Monoclinic Cs2CAs2 from first principles

Cs2CAs2 was derived from K2CN2 (C2/m) by replacing N by As, then replacing K by Cs.

How was it computed?
Structure relaxed by HSE06 in our DFT code. Relaxed separately: r2SCAN (our DFT code) and the machine-learned potential PET-OMAD-S.

Computing times, on virtual CPUs of a shared AMD EPYC server
Method | k-points | One run
HSE06 (our DFT code) | 5×5×4 | 58 s on 2 CPUs
HSE06 (VASP) | 3×3×3 | not given
r2SCAN (our DFT code) | 5×5×4 | 31 s on 1 CPU
r2SCAN+D3(BJ) (our DFT code) | 5×5×4 | 17 s on 1 CPU
rMGGAC (VASP) | 5×5×4 | not given
DD-r2SCANH (VASP) | 3×3×2 | not given
PET-OMAD-S | n/a | under 1 s on 1 CPU
One run is the wall time to compute the 5-atom cell from scratch, at fixed geometry with those k-points, plus any analysis of its bands, orbitals and charges, which differs between methods. One run of DD-r2SCANH (VASP) leaves out the run for its permittivity. Semilocal runs correct the energies, forces and stresses of HSE06 (VASP) for a coarse k-mesh, and a single run's time leaves them out.

A machine-learned potential finds that this structure, once disturbed, distorts and gains at least 22 meV per atom. The formation energy's elemental references include diamond-cubic C.

Where are the atoms?
The crystal is monoclinic (C2/m). Its primitive cell in JSON:
{"lattice_angstrom": [[3.8514, -3.8019, 0.081], [3.8514, 3.8019, 0.081], [-2.2852, 0.0, 7.0149]], "species": ["C", "As", "As", "Cs", "Cs"], "fractional": [[0.0, 0.0, 0.0], [0.1788, 0.1788, 0.2115], [0.8212, 0.8212, 0.7885], [0.2987, 0.2987, 0.746], [0.7013, 0.7013, 0.254]]}

What is known of its stability?
At 0 K, PBEsol in our DFT code finds a vibration that is very soft or unstable.

What does the calculation predict?
Property | HSE06 | r2SCAN | PET-OMAD-S
Band gap (eV) | 1.98 | 1.63 | n/a
Formation energy (eV/atom) | −0.044 | −0.176 | 0.037
Volume per atom (Å³) | 41.37 | 40.59 | 38.41
Bulk modulus (GPa) | n/a | n/a | 11

In HSE06 the gap is indirect; the valence edge is mainly As p. The hybrid DD-r2SCANH in the program VASP disagrees on the band gap, giving 2.89 eV.